Relaxed structures: PdZnAl

Films of PdZnAl with (110) faces were cut to different thicknesses. Each has the bulk's composition, and bare surfaces. The in-plane lattice was held at the bulk's, and all atoms relaxed.

The (110) surface of PdZnAl (F-43m), 4.1 Å film, relaxed in PBEsol (VASP):
6
Lattice="5.8644 0 0 0 4.1468 0 0 0 15.0736" pbc="T T F"
Pd 2.992 2.073 6.45
Zn 1.506 0 6.528
Al 4.299 0 6.8
Al 1.367 2.073 8.273
Zn 4.438 2.073 8.546
Pd 0.06 0 8.624

The (110) surface of PdZnAl (F-43m), 6.2 Å film, relaxed in PBEsol (VASP):
9
Lattice="5.8644 0 0 0 4.1468 0 0 0 17.1471" pbc="T T F"
Pd 2.952 2.073 6.439
Zn 1.521 0 6.58
Al 4.227 0 6.812
Pd 0.066 0 8.574
Al 1.574 2.073 8.574
Zn 4.419 2.073 8.574
Al 4.227 0 10.336
Zn 1.521 0 10.567
Pd 2.952 2.073 10.708

The (110) surface of PdZnAl (F-43m), 8.3 Å film, relaxed in PBEsol (VASP):
12
Lattice="5.8644 0 0 0 4.1468 0 0 0 19.2207" pbc="T T F"
Zn 1.351 0 6.005
Pd 2.632 2.073 6.775
Al 4.033 0 6.96
Pd 0.365 0 8.284
Zn 4.59 2.073 8.546
Al 1.691 2.073 8.99
Al 4.623 0 10.23
Zn 1.658 0 10.674
Pd 3.297 2.073 10.937
Al 1.101 2.073 12.261
Pd 5.564 0 12.446
Zn 4.283 2.073 13.216

The (110) surface of PdZnAl (F-43m), 10.4 Å film, relaxed in PBEsol (VASP):
15
Lattice="5.8644 0 0 0 4.1468 0 0 0 21.2943" pbc="T T F"
Zn 1.404 0 6.41
Pd 2.851 2.073 6.57
Al 4.197 0 6.728
Pd 0.074 0 8.499
Zn 4.458 2.073 8.566
Al 1.522 2.073 8.68
Zn 1.519 0 10.647
Al 4.539 0 10.647
Pd 3.05 2.073 10.647
Al 1.522 2.073 12.614
Zn 4.458 2.073 12.728
Pd 0.074 0 12.796
Al 4.197 0 14.566
Pd 2.851 2.073 14.724
Zn 1.404 0 14.884
